Relaxed structures: YbNi4Au

One point defect at a time was put into YbNi4Au: Ni vacancy; Au-on-Ni antisite; Yb vacancy. The perfect cell has 24 atoms. Its lattice was held, and the atoms relaxed.

YbNi4Au (F-43m), spin-polarized, relaxed in PBEsol:
{"group": "F-43m", "cell": {"a": 6.84}, "sites": [["Au", "4c", 0.25, 0.25, 0.25], ["Ni", "16e", 0.1245, 0.1245, 0.6245], ["Yb", "4a", 0, 0, 0]]}

A neutral Ni vacancy in YbNi4Au (F-43m), 24-atom cell, spin-polarized, relaxed in PBEsol:
{"group": "R3m", "cell": {"a": 9.673, "c": 11.848}, "sites": [["Au", "3a", 0, 0, 0.7491], ["Au", "9b", 0.001, 0.5005, 0.7504], ["Ni", "9b", 0.0015, 0.5007, 0.3752], ["Ni", "9b", 0.0819, 0.1639, 0.5438], ["Ni", "9b", 0.1663, 0.0832, 0.2058], ["Ni", "18c", 0.0005, 0.2513, 0.8747], ["Yb", "3a", 0, 0, 0.9979], ["Yb", "9b", 0.0076, 0.5038, 0.0013]]}

A neutral Yb vacancy in YbNi4Au (F-43m), 24-atom cell, spin-polarized, relaxed in PBEsol:
{"group": "P-43m", "cell": {"a": 6.84}, "sites": [["Au", "4e", 0.2394, 0.2394, 0.2394], ["Ni", "4e", 0.3752, 0.3752, 0.6248], ["Ni", "12i", 0.123, 0.123, 0.6283], ["Yb", "3c", 0, 0.5, 0.5]]}
